Relaxed structures: InAs

In InAs, every In atom was replaced by Al, Ga, Au or Tl. Each began in the structure of InAs, and the atoms and the lattice relaxed within its symmetry.

InAs (P4/nmm), relaxed in rVV10 (our DFT code):
{"group": "P4/nmm", "origin": 2, "cell": {"a": 4.679, "c": 4.696}, "sites": [["As", "2c", 0.25, 0.25, 0.6541], ["In", "2a", 0.25, 0.75, 0]]}

InAs (P4/nmm), relaxed in vdW-DF-cx (VASP):
{"group": "P4/nmm", "origin": 2, "cell": {"a": 4.599, "c": 4.441}, "sites": [["As", "2c", 0.25, 0.25, 0.6388], ["In", "2a", 0.25, 0.75, 0]]}

InAs (P4/nmm), relaxed in rev-vdW-DF2 (CP2K):
{"group": "P4/nmm", "origin": 2, "cell": {"a": 4.658, "c": 4.572}, "sites": [["As", "2c", 0.25, 0.25, 0.6466], ["In", "2a", 0.25, 0.75, 0]]}

AlAs (P4/nmm), relaxed in rVV10 (our DFT code):
{"group": "P4/nmm", "origin": 2, "cell": {"a": 4.056, "c": 5.684}, "sites": [["Al", "2a", 0.25, 0.75, 0], ["As", "2c", 0.25, 0.25, 0.7239]]}

AlAs (P4/nmm), relaxed in r2SCAN+rVV10 (VASP):
{"group": "P4/nmm", "origin": 2, "cell": {"a": 4.019, "c": 5.685}, "sites": [["Al", "2a", 0.25, 0.75, 0], ["As", "2c", 0.25, 0.25, 0.7325]]}

AlAs (P4/nmm), relaxed in rev-vdW-DF2 (CP2K):
{"group": "P4/nmm", "origin": 2, "cell": {"a": 4.055, "c": 5.565}, "sites": [["Al", "2a", 0.25, 0.75, 0], ["As", "2c", 0.25, 0.25, 0.7209]]}

GaAs (P4/nmm), relaxed in rVV10 (our DFT code):
{"group": "P4/nmm", "origin": 2, "cell": {"a": 4.252, "c": 4.924}, "sites": [["As", "2c", 0.25, 0.25, 0.6824], ["Ga", "2a", 0.25, 0.75, 0]]}

GaAs (P4/nmm), relaxed in r2SCAN+rVV10 (VASP) (doubtful: it relaxed to a cell whose proportions differ from the given one's by over 8%):
{"group": "P4/nmm", "origin": 2, "cell": {"a": 4.078, "c": 5.145}, "sites": [["As", "2c", 0.25, 0.25, 0.6976], ["Ga", "2a", 0.25, 0.75, 0]]}

GaAs (P4/nmm), relaxed in rev-vdW-DF2 (CP2K):
{"group": "P4/nmm", "origin": 2, "cell": {"a": 4.245, "c": 4.736}, "sites": [["As", "2c", 0.25, 0.25, 0.6725], ["Ga", "2a", 0.25, 0.75, 0]]}

AuAs (P4/nmm), unstable to distortion according to a learned potential, relaxed in rVV10 (our DFT code):
{"group": "P4/nmm", "origin": 2, "cell": {"a": 3.911, "c": 5.358}, "sites": [["As", "2c", 0.25, 0.25, 0.412], ["Au", "2a", 0.25, 0.75, 0]]}

AuAs (P4/nmm), unstable to distortion according to a learned potential, relaxed in r2SCAN+rVV10 (VASP):
{"group": "P4/nmm", "origin": 2, "cell": {"a": 3.83, "c": 5.193}, "sites": [["As", "2c", 0.25, 0.25, 0.4118], ["Au", "2a", 0.25, 0.75, 0]]}

AuAs (P4/nmm), unstable to distortion according to a learned potential, relaxed in rev-vdW-DF2 (CP2K):
{"group": "P4/nmm", "origin": 2, "cell": {"a": 3.865, "c": 5.246}, "sites": [["As", "2c", 0.25, 0.25, 0.4117], ["Au", "2a", 0.25, 0.75, 0]]}

TlAs (P4/nmm), unstable to distortion according to a learned potential, relaxed in rVV10 (our DFT code):
{"group": "P4/nmm", "origin": 2, "cell": {"a": 4.848, "c": 4.519}, "sites": [["As", "2c", 0.25, 0.25, 0.5976], ["Tl", "2a", 0.25, 0.75, 0]]}

TlAs (P4/nmm), unstable to distortion according to a learned potential, relaxed in vdW-DF-cx (VASP):
{"group": "P4/nmm", "origin": 2, "cell": {"a": 4.73, "c": 4.349}, "sites": [["As", "2c", 0.25, 0.25, 0.5893], ["Tl", "2a", 0.25, 0.75, 0]]}

TlAs (P4/nmm), unstable to distortion according to a learned potential, relaxed in r2SCAN+rVV10 (VASP):
{"group": "P4/nmm", "origin": 2, "cell": {"a": 4.761, "c": 4.42}, "sites": [["As", "2c", 0.25, 0.25, 0.6219], ["Tl", "2a", 0.25, 0.75, 0]]}

TlAs (P4/nmm), unstable to distortion according to a learned potential, relaxed in rev-vdW-DF2 (CP2K):
{"group": "P4/nmm", "origin": 2, "cell": {"a": 4.805, "c": 4.453}, "sites": [["As", "2c", 0.25, 0.25, 0.5953], ["Tl", "2a", 0.25, 0.75, 0]]}

AuAs (P4/nmm), held on the lattice of InAs, relaxed in rVV10 (our DFT code):
{"group": "P4/nmm", "origin": 2, "cell": {"a": 4.679, "c": 4.696}, "sites": [["As", "2c", 0.25, 0.25, 0.7385], ["Au", "2a", 0.25, 0.75, 0]]}

AuAs (P4/nmm), held on the lattice of InAs, relaxed in r2SCAN+rVV10 (VASP):
{"group": "P4/nmm", "origin": 2, "cell": {"a": 4.597, "c": 4.592}, "sites": [["As", "2c", 0.25, 0.25, 0.7453], ["Au", "2a", 0.25, 0.75, 0]]}

AuAs (P4/nmm), held on the lattice of InAs, relaxed in rev-vdW-DF2 (CP2K):
{"group": "P4/nmm", "origin": 2, "cell": {"a": 4.658, "c": 4.571}, "sites": [["As", "2c", 0.25, 0.25, 0.7347], ["Au", "2a", 0.25, 0.75, 0]]}
